Crystal record: V12CoPd3 (Fm-3)

This crystal was modelled from V3Co (Pm-3n) by replacing 75% of the Co by Pd in an ordered pattern.

The geometry is from r2SCAN (VASP, 500 eV cutoff) under symmetry constraints. Values from PBEsol (Quantum ESPRESSO) and the machine-learned potential MACE-MPA-0 follow a separate relaxation.

Computing times, on virtual CPUs of a shared Intel Xeon server
Method | k-points | One run
r2SCAN (VASP) | 7×7×7 | not given
PBEsol (Quantum ESPRESSO) | 7×7×7 | 3.3 min on 8 CPUs
mBEEF (VASP) | 7×7×7 | not given
MACE-MPA-0 | n/a | under 1 s on 1 CPU
One run is the wall time to compute the 16-atom cell from scratch, at fixed geometry with those k-points, plus any analysis of its bands, orbitals and charges, which differs between methods.

The properties listed below are for a state with no moment on Co. The density of states is a broadened average over interpolated bands, and can be 20% or more from the value at the Fermi level itself.

Cubic, Fm-3 (No. 202), with a = 9.493 Å
V 48h (0, 0.123, 0.243)
Pd 8c (1/4, 1/4, 1/4), 4b (0, 0, 1/2)
Co 4a (0, 0, 0)

Property | Method and value
Formation energy (eV/atom) | r2SCAN gives −0.152, PBEsol gives −0.176, MACE-MPA-0 gives −0.140
Volume per atom (Å³) | r2SCAN gives 13.37, PBEsol gives 13.08, MACE-MPA-0 gives 13.43
Bulk modulus (GPa) | MACE-MPA-0 gives 159
Density of states within 0.4 eV of E_F (states/eV per atom) | r2SCAN gives 1.19, PBEsol gives 1.26

It has no band gap in r2SCAN, and the states at the Fermi level are mainly V d.

At 0 K, MACE-MPA-0 finds no imaginary vibration at the zone centre.